Relaxed structures: RuCuAl4

One point defect at a time was put into RuCuAl4: Al vacancy; Al-on-Ru antisite. The perfect cell has 24 atoms. Its lattice was held, and the atoms relaxed.

RuCuAl4 (I4/mmm), relaxed in optB88-vdW (CP2K):
{"group": "I4/mmm", "cell": {"a": 6.083, "c": 5.462}, "sites": [["Al", "8f", 0.25, 0.25, 0.25], ["Cu", "2a", 0, 0, 0], ["Ru", "2b", 0, 0, 0.5]]}

A neutral Al vacancy in RuCuAl4 (I4/mmm), 24-atom cell, relaxed in r2SCAN (our DFT code):
{"group": "C2/m", "cell": {"a": 13.776, "b": 8.53, "c": 8.53, "beta": 128.26}, "sites": [["Al", "2a", 0, 0, 0], ["Al", "2b", 0, 0.5, 0], ["Al", "2c", 0, 0, 0.5], ["Al", "4e", 0.25, 0.25, 0], ["Al", "4f", 0.25, 0.25, 0.5], ["Al", "4i", 0.2369, 0.5, 0.7347], ["Al", "4i", 0.2485, 0, 0.7505], ["Al", "8j", 0.0004, 0.2556, 0.264], ["Cu", "4i", 0.1235, 0.5, 0.8736], ["Cu", "4i", 0.1235, 0, 0.3746], ["Ru", "4i", 0.1241, 0, 0.8766], ["Ru", "4i", 0.1288, 0.5, 0.3668]]}

A neutral Al vacancy in RuCuAl4 (I4/mmm), 24-atom cell, relaxed in PBEsol (our DFT code):
{"group": "C2/m", "cell": {"a": 13.749, "b": 8.507, "c": 8.507, "beta": 128.22}, "sites": [["Al", "2a", 0, 0, 0], ["Al", "2b", 0, 0.5, 0], ["Al", "2c", 0, 0, 0.5], ["Al", "4e", 0.25, 0.25, 0], ["Al", "4f", 0.25, 0.25, 0.5], ["Al", "4i", 0.2361, 0.5, 0.7344], ["Al", "4i", 0.2484, 0, 0.7504], ["Al", "8j", 0.0004, 0.2556, 0.2694], ["Cu", "4i", 0.123, 0.5, 0.8729], ["Cu", "4i", 0.1236, 0, 0.3742], ["Ru", "4i", 0.1244, 0, 0.8774], ["Ru", "4i", 0.1285, 0.5, 0.3671]]}

A neutral Al vacancy in RuCuAl4 (I4/mmm), 24-atom cell, relaxed in r2SCAN+rVV10 (our DFT code):
{"group": "C2/m", "cell": {"a": 13.756, "b": 8.511, "c": 8.511, "beta": 128.22}, "sites": [["Al", "2a", 0, 0, 0], ["Al", "2b", 0, 0.5, 0], ["Al", "2c", 0, 0, 0.5], ["Al", "4e", 0.25, 0.25, 0], ["Al", "4f", 0.25, 0.25, 0.5], ["Al", "4i", 0.2367, 0.5, 0.7347], ["Al", "4i", 0.2486, 0, 0.7504], ["Al", "8j", 0.0004, 0.2556, 0.2651], ["Cu", "4i", 0.1234, 0.5, 0.8735], ["Cu", "4i", 0.1236, 0, 0.3744], ["Ru", "4i", 0.1242, 0, 0.8767], ["Ru", "4i", 0.1287, 0.5, 0.367]]}

A neutral Al-on-Ru antisite in RuCuAl4 (I4/mmm), 24-atom cell, relaxed in r2SCAN (our DFT code):
{"group": "I4/mmm", "cell": {"a": 8.53, "c": 10.817}, "sites": [["Al", "2b", 0, 0, 0.5], ["Al", "16n", 0, 0.2483, 0.126], ["Al", "16n", 0, 0.2555, 0.3747], ["Cu", "4c", 0, 0.5, 0], ["Cu", "4e", 0, 0, 0.2601], ["Ru", "2a", 0, 0, 0], ["Ru", "4d", 0, 0.5, 0.25]]}

A neutral Al-on-Ru antisite in RuCuAl4 (I4/mmm), 24-atom cell, relaxed in PBEsol (our DFT code):
{"group": "I4/mmm", "cell": {"a": 8.507, "c": 10.801}, "sites": [["Al", "2b", 0, 0, 0.5], ["Al", "16n", 0, 0.2481, 0.126], ["Al", "16n", 0, 0.2556, 0.3745], ["Cu", "4c", 0, 0.5, 0], ["Cu", "4e", 0, 0, 0.2597], ["Ru", "2a", 0, 0, 0], ["Ru", "4d", 0, 0.5, 0.25]]}

A neutral Al-on-Ru antisite in RuCuAl4 (I4/mmm), 24-atom cell, relaxed in r2SCAN+rVV10 (our DFT code):
{"group": "I4/mmm", "cell": {"a": 8.511, "c": 10.807}, "sites": [["Al", "2b", 0, 0, 0.5], ["Al", "16n", 0, 0.2483, 0.126], ["Al", "16n", 0, 0.2554, 0.3746], ["Cu", "4c", 0, 0.5, 0], ["Cu", "4e", 0, 0, 0.2598], ["Ru", "2a", 0, 0, 0], ["Ru", "4d", 0, 0.5, 0.25]]}

A neutral Al-on-Ru antisite in RuCuAl4 (I4/mmm), 24-atom cell, relaxed in optB88-vdW (CP2K):
{"group": "I4/mmm", "cell": {"a": 8.603, "c": 10.924}, "sites": [["Al", "2b", 0, 0, 0.5], ["Al", "16n", 0, 0.248, 0.1263], ["Al", "16n", 0, 0.2553, 0.375], ["Cu", "4c", 0, 0.5, 0], ["Cu", "4e", 0, 0, 0.2605], ["Ru", "2a", 0, 0, 0], ["Ru", "4d", 0, 0.5, 0.25]]}
